Relaxed structures: ZrIr2SSe5

Hydrostatic pressure was applied to ZrIr2SSe5. The atoms and the lattice relaxed at each pressure.

ZrIr2SSe5 (Cm), relaxed in optPBE-vdW (VASP):
{"group": "Cm", "cell": {"a": 14.146, "b": 3.678, "c": 8.318, "beta": 110.18}, "sites": [["Ir", "2a", 0.173, 0.5, 0.352], ["Ir", "2a", 0.4942, 0.5, 0.9788], ["S", "2a", 0.1707, 0, 0.1585], ["Se", "2a", 0.0372, 0.5, 0.8068], ["Se", "2a", 0.1356, 0, 0.53], ["Se", "2a", 0.3039, 0.5, 0.8797], ["Se", "2a", 0.3639, 0.5, 0.4463], ["Se", "2a", 0.485, 0, 0.1831], ["Zr", "2a", 0.3366, 0, 0.6648]]}

ZrIr2SSe5 (Cm), at 1.5 GPa, relaxed in r2SCAN+rVV10 (our DFT code):
{"group": "Cm", "cell": {"a": 13.394, "b": 3.633, "c": 7.993, "beta": 107.46}, "sites": [["Ir", "2a", 0.1724, 0.5, 0.3507], ["Ir", "2a", 0.495, 0.5, 0.979], ["S", "2a", 0.1738, 0, 0.1558], ["Se", "2a", 0.0413, 0.5, 0.8031], ["Se", "2a", 0.1313, 0, 0.5321], ["Se", "2a", 0.2998, 0.5, 0.8859], ["Se", "2a", 0.3677, 0.5, 0.4423], ["Se", "2a", 0.4821, 0, 0.1846], ["Zr", "2a", 0.3365, 0, 0.6664]]}

ZrIr2SSe5 (Cm), at 1.5 GPa, relaxed in rVV10 (our DFT code):
{"group": "Cm", "cell": {"a": 13.473, "b": 3.697, "c": 8.065, "beta": 106.67}, "sites": [["Ir", "2a", 0.0055, 0, 0.0215], ["Ir", "2a", 0.3273, 0, 0.65], ["S", "2a", 0.3255, 0.5, 0.8461], ["Se", "2a", 0.0197, 0.5, 0.8141], ["Se", "2a", 0.1305, 0, 0.5573], ["Se", "2a", 0.2023, 0, 0.1136], ["Se", "2a", 0.3688, 0.5, 0.466], ["Se", "2a", 0.4577, 0, 0.1995], ["Zr", "2a", 0.1627, 0.5, 0.3318]]}

ZrIr2SSe5 (Cm), at 1.5 GPa, relaxed in optPBE-vdW (VASP):
{"group": "Cm", "cell": {"a": 13.712, "b": 3.669, "c": 8.118, "beta": 108.32}, "sites": [["Ir", "2a", 0.1731, 0.5, 0.3517], ["Ir", "2a", 0.4942, 0.5, 0.978], ["S", "2a", 0.1731, 0, 0.1555], ["Se", "2a", 0.0402, 0.5, 0.8022], ["Se", "2a", 0.1326, 0, 0.5332], ["Se", "2a", 0.3001, 0.5, 0.8844], ["Se", "2a", 0.3675, 0.5, 0.4435], ["Se", "2a", 0.4824, 0, 0.1852], ["Zr", "2a", 0.3367, 0, 0.6663]]}

ZrIr2SSe5 (Cm), at 3 GPa, relaxed in r2SCAN+rVV10 (our DFT code):
{"group": "Cm", "cell": {"a": 13.167, "b": 3.627, "c": 7.883, "beta": 106.51}, "sites": [["Ir", "2a", 0.005, 0, 0.0214], ["Ir", "2a", 0.3275, 0, 0.6495], ["S", "2a", 0.3247, 0.5, 0.8458], ["Se", "2a", 0.0194, 0.5, 0.8144], ["Se", "2a", 0.1303, 0, 0.559], ["Se", "2a", 0.2024, 0, 0.1116], ["Se", "2a", 0.3703, 0.5, 0.4662], ["Se", "2a", 0.4571, 0, 0.1994], ["Zr", "2a", 0.1635, 0.5, 0.3327]]}

ZrIr2SSe5 (Cm), at 3 GPa, relaxed in rVV10 (our DFT code):
{"group": "Cm", "cell": {"a": 13.296, "b": 3.685, "c": 7.968, "beta": 106.07}, "sites": [["Ir", "2a", 0.0058, 0, 0.0223], ["Ir", "2a", 0.3269, 0, 0.65], ["S", "2a", 0.3241, 0.5, 0.8477], ["Se", "2a", 0.0209, 0.5, 0.8131], ["Se", "2a", 0.1288, 0, 0.5584], ["Se", "2a", 0.2042, 0, 0.1113], ["Se", "2a", 0.3701, 0.5, 0.4646], ["Se", "2a", 0.4565, 0, 0.2017], ["Zr", "2a", 0.1628, 0.5, 0.331]]}

ZrIr2SSe5 (Cm), at 3 GPa, relaxed in optPBE-vdW (VASP):
{"group": "Cm", "cell": {"a": 13.439, "b": 3.661, "c": 7.989, "beta": 107.21}, "sites": [["Ir", "2a", 0.0058, 0, 0.0226], ["Ir", "2a", 0.3267, 0, 0.6486], ["S", "2a", 0.3252, 0.5, 0.8464], ["Se", "2a", 0.0193, 0.5, 0.8136], ["Se", "2a", 0.1301, 0, 0.5581], ["Se", "2a", 0.2025, 0, 0.1127], ["Se", "2a", 0.3693, 0.5, 0.4648], ["Se", "2a", 0.4579, 0, 0.2008], ["Zr", "2a", 0.1632, 0.5, 0.3325]]}

ZrIr2SSe5 (Cm), at 4.5 GPa, relaxed in r2SCAN+rVV10 (our DFT code):
{"group": "Cm", "cell": {"a": 13.007, "b": 3.619, "c": 7.801, "beta": 105.93}, "sites": [["Ir", "2a", 0.0051, 0, 0.022], ["Ir", "2a", 0.3273, 0, 0.6496], ["S", "2a", 0.3235, 0.5, 0.847], ["Se", "2a", 0.0205, 0.5, 0.8137], ["Se", "2a", 0.1287, 0, 0.5599], ["Se", "2a", 0.2041, 0, 0.1098], ["Se", "2a", 0.3714, 0.5, 0.4649], ["Se", "2a", 0.4559, 0, 0.2012], ["Zr", "2a", 0.1634, 0.5, 0.3319]]}

ZrIr2SSe5 (Cm), at 4.5 GPa, relaxed in rVV10 (our DFT code):
{"group": "Cm", "cell": {"a": 13.159, "b": 3.673, "c": 7.888, "beta": 105.68}, "sites": [["Ir", "2a", 0.006, 0, 0.0229], ["Ir", "2a", 0.3266, 0, 0.6499], ["S", "2a", 0.323, 0.5, 0.8489], ["Se", "2a", 0.0218, 0.5, 0.8122], ["Se", "2a", 0.1274, 0, 0.5592], ["Se", "2a", 0.2057, 0, 0.1094], ["Se", "2a", 0.3711, 0.5, 0.4635], ["Se", "2a", 0.4555, 0, 0.2035], ["Zr", "2a", 0.1629, 0.5, 0.3304]]}

ZrIr2SSe5 (Cm), at 4.5 GPa, relaxed in optPBE-vdW (VASP):
{"group": "Cm", "cell": {"a": 13.252, "b": 3.652, "c": 7.893, "beta": 106.54}, "sites": [["Ir", "2a", 0.006, 0, 0.0232], ["Ir", "2a", 0.3265, 0, 0.6487], ["S", "2a", 0.3239, 0.5, 0.8478], ["Se", "2a", 0.0206, 0.5, 0.8126], ["Se", "2a", 0.1283, 0, 0.5592], ["Se", "2a", 0.2044, 0, 0.1105], ["Se", "2a", 0.3706, 0.5, 0.4634], ["Se", "2a", 0.4565, 0, 0.2029], ["Zr", "2a", 0.1633, 0.5, 0.3317]]}
